Orthorhombic Ca2LaInS4 from first principles

This crystal was modelled from Ca2LaInSe4 (P2/m) by replacing Se by S, then rearranging the Ca and La atoms into a pattern of space group Imma.

The geometry is from r2SCAN (VASP, 450 eV cutoff) under symmetry constraints. Single-point runs followed with the hybrid HSE06 (VASP). Values from PBEsol (VASP) and the machine-learned potential PET-OMat-S+D3(BJ) follow a separate relaxation.

Computing times, on virtual CPUs of a shared Intel Xeon server
Method | k-points | One run
r2SCAN (VASP) | 4×4×4 | 4.5 min on 8 CPUs
PBEsol (VASP) | 4×4×4 | 3.9 min on 4 CPUs
r2SCAN+rVV10 (VASP) | 4×4×4 | 9.6 min on 4 CPUs
TM (VASP) | 4×4×4 | 7.9 min on 4 CPUs
r2SCANh (VASP) | 2×2×2 | 7.3 min on 8 CPUs
HSE06 (VASP) | 2×2×2 | 6.2 min on 8 CPUs
PET-OMat-S+D3(BJ) | n/a | under 1 s on 1 CPU
One run is the wall time to compute the 16-atom cell from scratch, at fixed geometry with those k-points, plus any analysis of its bands, orbitals and charges, which differs between methods.

The formation energy's elemental references include the S8 molecule.

Orthorhombic, Imma (No. 74), with a = 8.274 Å, b = 11.697 Å, c = 8.445 Å
Ca 4d (1/4, 1/4, 3/4), 4b (0, 0, 1/2)
La 4a (0, 0, 0)
S 8g (1/4, 0.0093, 3/4), 4e (0, 1/4, 0.524), 4e (0, 3/4, 0.022)
In 4c (1/4, 1/4, 1/4)

Ca has 6 S at 2.82 to 2.96 Å; La has 6 S at 2.93 to 2.96 Å; In has 6 S at 3.03 to 3.10 Å.

Property | r2SCAN | HSE06 | PBEsol | PET-OMat-S+D3(BJ)
Band gap (eV) | 0.09 | 0.47 | 0.00 | n/a
Formation energy (eV/atom) | −1.963 | n/a | −1.731 | −1.855
Volume per atom (Å³) | 25.54 | n/a | 24.47 | 24.55
Bulk modulus (GPa) | n/a | n/a | n/a | 51

At 0 K, PET-OMat-S+D3(BJ) finds no imaginary vibration at the zone centre. In r2SCAN another ordering, of space group Cmmm, lies 20 meV/atom lower.